Relaxed structures: Ni2In

Hydrostatic pressure was applied to Ni2In. The atoms and the lattice relaxed at each pressure.

Ni2In (P63/mmc), at 2 GPa, relaxed in PBE (VASP):
{"group": "P6_3/mmc", "cell": {"a": 4.3, "c": 5.228}, "sites": [["In", "2d", "1/3", "2/3", 0.75], ["Ni", "2a", 0, 0, 0], ["Ni", "2c", "1/3", "2/3", 0.25]]}

Ni2In (P63/mmc), at 4 GPa, relaxed in PBE (VASP):
{"group": "P6_3/mmc", "cell": {"a": 4.282, "c": 5.202}, "sites": [["In", "2d", "1/3", "2/3", 0.75], ["Ni", "2a", 0, 0, 0], ["Ni", "2c", "1/3", "2/3", 0.25]]}

Ni2In (P63/mmc), at 6 GPa, relaxed in PBE (VASP):
{"group": "P6_3/mmc", "cell": {"a": 4.265, "c": 5.178}, "sites": [["In", "2d", "1/3", "2/3", 0.75], ["Ni", "2a", 0, 0, 0], ["Ni", "2c", "1/3", "2/3", 0.25]]}
